Relaxed structures: Ag2ZnF5

Films of Ag2ZnF5 with (001) faces were cut to different thicknesses. Each has the bulk's composition, and bare surfaces. Indices refer to the conventional cell of the ordered crystal (Cmcm). The in-plane lattice was held at the bulk's, and all atoms relaxed.

Ag2ZnF5 (Cmcm), relaxed in PBEsol:
{"group": "Cmcm", "cell": {"a": 4.316, "b": 10.782, "c": 10.604}, "sites": [["Ag", "8f", 0, 0.1483, 0.5794], ["F", "4c", 0, 0.27, 0.75], ["F", "8f", 0, 0.0724, 0.1145], ["F", "8f", 0, 0.3268, 0.1092], ["Zn", "4c", 0, 0.1919, 0.25]]}

Ag2ZnF5 (Cmcm), relaxed in r2SCAN+D3(BJ):
{"group": "Cmcm", "cell": {"a": 4.299, "b": 10.697, "c": 10.565}, "sites": [["Ag", "8f", 0, 0.1482, 0.5837], ["F", "4c", 0, 0.2812, 0.75], ["F", "8f", 0, 0.0706, 0.1135], ["F", "8f", 0, 0.327, 0.1104], ["Zn", "4c", 0, 0.1886, 0.25]]}

The (001) surface of Ag2ZnF5 (Cmcm), 5.3 Å film, relaxed in r2SCAN:
8
Lattice="5.8052 0.0014 0 -1.6023 4.003 0 0 0 16.6197" pbc="T T F"
Ag 1.312 0.525 6.847
F 3.524 3.733 6.83
F 0.881 2.675 6.956
F 2.953 1.182 8.31
Zn 2.386 3.277 8.31
F 0.881 2.675 9.664
Ag 1.312 0.525 9.773
F 3.524 3.733 9.789

The (001) surface of Ag2ZnF5 (Cmcm), 5.3 Å film, relaxed in PBEsol:
8
Lattice="5.8068 -0.0004 0 -1.604 4.0073 0 0 0 16.6197" pbc="T T F"
F 3.53 3.737 6.825
Ag 1.299 0.52 6.884
F 0.888 2.68 6.957
F 2.952 1.182 8.31
Zn 2.389 3.281 8.31
Ag 1.299 0.52 9.736
F 0.888 2.68 9.663
F 3.53 3.737 9.795

The (001) surface of Ag2ZnF5 (Cmcm), 5.3 Å film, relaxed in r2SCAN+D3(BJ):
8
Lattice="5.7647 -0.0079 0 -1.5975 3.9911 0 0 0 16.6197" pbc="T T F"
Ag 1.309 0.524 6.845
F 3.487 3.711 6.815
F 0.858 2.659 6.957
F 2.95 1.181 8.31
Zn 2.371 3.264 8.31
F 0.858 2.659 9.663
Ag 1.309 0.524 9.774
F 3.487 3.711 9.805

The (001) surface of Ag2ZnF5 (Cmcm), 10.6 Å film, relaxed in r2SCAN:
16
Lattice="5.8052 0.0014 0 -1.6023 4.003 0 0 0 21.9223" pbc="T T F"
F 3.302 3.644 6.588
Ag 0.957 0.383 7.183
F 0.47 2.51 7.2
F 2.747 1.1 8.055
Zn 2.237 3.218 8.134
F 3.757 3.826 9.264
F 1.305 2.844 9.858
Ag 1.344 0.538 10.42
Ag 2.859 3.467 11.503
F 2.898 1.16 12.064
F 0.446 0.179 12.659
Zn 1.966 0.787 13.788
F 1.455 2.905 13.867
F 3.733 1.494 14.722
Ag 3.246 3.621 14.739
F 0.901 0.361 15.335

The (001) surface of Ag2ZnF5 (Cmcm), 10.6 Å film, relaxed in PBEsol:
16
Lattice="5.8068 -0.0004 0 -1.604 4.0073 0 0 0 21.9223" pbc="T T F"
F 3.351 3.666 6.613
Ag 0.987 0.395 7.219
F 0.505 2.527 7.222
F 2.776 1.111 8.048
Zn 2.258 3.229 8.144
F 3.767 3.832 9.295
F 1.326 2.855 9.886
Ag 1.345 0.539 10.407
Ag 2.857 3.468 11.515
F 2.877 1.151 12.036
F 0.436 0.175 12.628
Zn 1.944 0.778 13.778
F 1.427 2.896 13.874
F 3.697 1.48 14.701
Ag 3.215 3.612 14.703
F 0.852 0.341 15.309

The (001) surface of Ag2ZnF5 (Cmcm), 10.6 Å film, relaxed in r2SCAN+D3(BJ):
16
Lattice="5.7647 -0.0079 0 -1.5975 3.9911 0 0 0 21.9223" pbc="T T F"
F 3.241 3.613 6.577
Ag 0.929 0.372 7.181
F 0.431 2.488 7.203
F 2.715 1.087 8.066
Zn 2.196 3.194 8.138
F 3.716 3.803 9.257
F 1.266 2.822 9.861
Ag 1.33 0.532 10.429
Ag 2.837 3.451 11.493
F 2.901 1.161 12.061
F 0.451 0.181 12.665
Zn 1.971 0.789 13.784
F 1.452 2.896 13.856
F 3.736 1.496 14.719
Ag 3.238 3.611 14.742
F 0.926 0.371 15.345

The (001) surface of Ag2ZnF5 (Cmcm), 15.9 Å film, relaxed in r2SCAN:
24
Lattice="5.8052 0.0014 0 -1.6023 4.003 0 0 0 27.2249" pbc="T T F"
F 3.277 3.634 6.687
Ag 0.981 0.393 7.193
F 0.568 2.549 7.278
F 2.795 1.119 8.259
Zn 2.265 3.229 8.257
F 3.606 3.766 9.556
F 1.083 2.756 9.973
Ag 1.621 0.649 10.172
Ag 2.897 3.482 11.765
F 3.407 1.364 12.108
F 0.847 0.339 12.208
Zn 2.087 0.835 13.612
F 1.616 2.969 13.612
F 0.847 0.339 15.017
F 3.407 1.364 15.117
Ag 2.897 3.482 15.46
Ag 1.621 0.649 17.053
F 1.083 2.756 17.252
F 3.606 3.766 17.669
F 2.795 1.119 18.966
Zn 2.265 3.229 18.968
F 0.568 2.549 19.947
Ag 0.981 0.393 20.032
F 3.277 3.634 20.537

The (001) surface of Ag2ZnF5 (Cmcm), 15.9 Å film, relaxed in PBEsol:
24
Lattice="5.8068 -0.0004 0 -1.604 4.0073 0 0 0 27.2249" pbc="T T F"
F 3.297 3.644 6.72
Ag 0.979 0.392 7.244
F 0.563 2.55 7.281
F 2.793 1.118 8.256
Zn 2.251 3.226 8.27
F 3.581 3.758 9.597
F 1.06 2.749 9.965
Ag 1.606 0.643 10.17
Ag 2.882 3.478 11.74
F 3.414 1.366 12.091
F 0.862 0.345 12.21
Zn 2.108 0.844 13.612
F 1.711 3.009 13.612
F 0.862 0.345 15.015
F 3.414 1.366 15.134
Ag 2.882 3.478 15.485
Ag 1.606 0.643 17.055
F 1.06 2.749 17.26
F 3.581 3.758 17.628
F 2.793 1.118 18.969
Zn 2.251 3.226 18.955
F 0.563 2.55 19.944
Ag 0.979 0.392 19.981
F 3.297 3.644 20.505

The (001) surface of Ag2ZnF5 (Cmcm), 15.9 Å film, relaxed in r2SCAN+D3(BJ):
24
Lattice="5.7647 -0.0079 0 -1.5975 3.9911 0 0 0 27.2249" pbc="T T F"
F 3.235 3.61 6.684
Ag 0.967 0.387 7.215
F 0.54 2.531 7.305
F 2.787 1.115 8.268
Zn 2.244 3.213 8.268
F 3.588 3.751 9.555
F 1.071 2.744 9.994
Ag 1.619 0.648 10.185
Ag 2.874 3.466 11.775
F 3.398 1.36 12.115
F 0.836 0.335 12.212
Zn 2.075 0.831 13.612
F 1.573 2.945 13.612
F 0.836 0.335 15.013
F 3.398 1.36 15.11
Ag 2.874 3.466 15.45
Ag 1.619 0.648 17.04
F 1.071 2.744 17.231
F 3.588 3.751 17.67
F 2.787 1.115 18.957
Zn 2.244 3.213 18.957
F 0.54 2.531 19.92
Ag 0.967 0.387 20.01
F 3.235 3.61 20.541
